Crystal record: Ti2AuAl (I4/mmm)

Ti2AuAl was derived from Ta2AuAl (Immm) by replacing Ta by Hf, then replacing Hf by Ti.

VASP relaxed the cell in r2SCAN, with PBE PAW potentials (Al, Ti_sv, Au), a 450 eV cutoff, Gaussian smearing of 0.1 eV. That geometry also served for RPA@r2SCAN (VASP). A copy was also relaxed with PBEsol (VASP) and the machine-learned potential MACE-MPA-0.

Computing times, on virtual CPUs of a shared AMD EPYC server
Method | k-points | One run
r2SCAN (VASP) | 10×10×10 | not given
r2SCAN (GPAW) | 10×10×10 | 1.8 min on 4 CPUs
PBEsol (VASP) | 10×10×10 | not given
r2SCAN+SOC (VASP) | 10×10×10 | not given
SCAN+rVV10 (VASP) | 10×10×10 | not given
LAK (VASP) | 10×10×10 | not given
G0W0@PBE (VASP) | 8×8×8 | not given
RPA@r2SCAN (VASP) | n/a | not given
MACE-MPA-0 | n/a | under 1 s on 1 CPU
PBEsol+DMFT (w2dynamics) | 14×14×14 | not given
One run is the wall time to compute the 4-atom cell from scratch, at fixed geometry with those k-points, plus any analysis of its bands, orbitals and charges, which differs between methods. G0W0@PBE (VASP) takes its exchange and screening from every second k-point along each axis. The RPA's time for a cell covers about twenty starts of its program, on the primitive cell and several k-meshes, which count as one run. DMFT's k-points and times are for primitive cells, which can have fewer atoms, and one run covers its bands and all the iterations of its loop.

The RPA's numerical error is about 5 meV per atom in a crystal with a clear gap and 15 in one without, or at times three times that, so it doesn't resolve smaller differences. The Fermi velocity is from interpolated bands, which at times puts it 10 to 20% too low. The density of states is a broadened average over interpolated bands, and can be 20% or more from the value at the Fermi level itself.

Tetragonal, I4/mmm (No. 139), with a = 3.935 Å, c = 8.347 Å
Al 2a (0, 0, 0)
Ti 4d (0, 1/2, 1/4)
Au 2b (0, 0, 1/2)

At 0 K, PBEsol finds no imaginary vibration at the zone centre.

Property | r2SCAN | PBEsol | RPA@r2SCAN | MACE-MPA-0
Formation energy (eV/atom) | −0.478 | −0.480 | −0.431 | −0.463
Volume per atom (Å³) | 16.16 | 15.78 | n/a | 16.25
Bulk modulus (GPa) | n/a | n/a | n/a | 140
Density of states at E_F (states/eV per atom) | 1.21 | 1.26 | n/a | n/a
Highest phonon at Γ (cm⁻¹) | n/a | 339 | n/a | 270
Mean Fermi velocity (10⁵ m/s) | 3.2 | 3.1 | n/a | n/a

It has no band gap in r2SCAN, and the states at the Fermi level are mainly Ti d. SCAN+rVV10 in the program VASP disagrees on the formation energy, giving −0.640 eV/atom. The hybrid HSE06 in the program VASP has no result, as it failed a test of convergence. Dynamical mean-field theory (PBEsol+DMFT in w2dynamics; U = 3.7 eV and J = 0.57 eV on Ti d) describes the paramagnet at 600 K. Such results depend on U and J. The paramagnet is a Fermi liquid. It has a mass enhancement of 1.5 and no large unscreened d moment.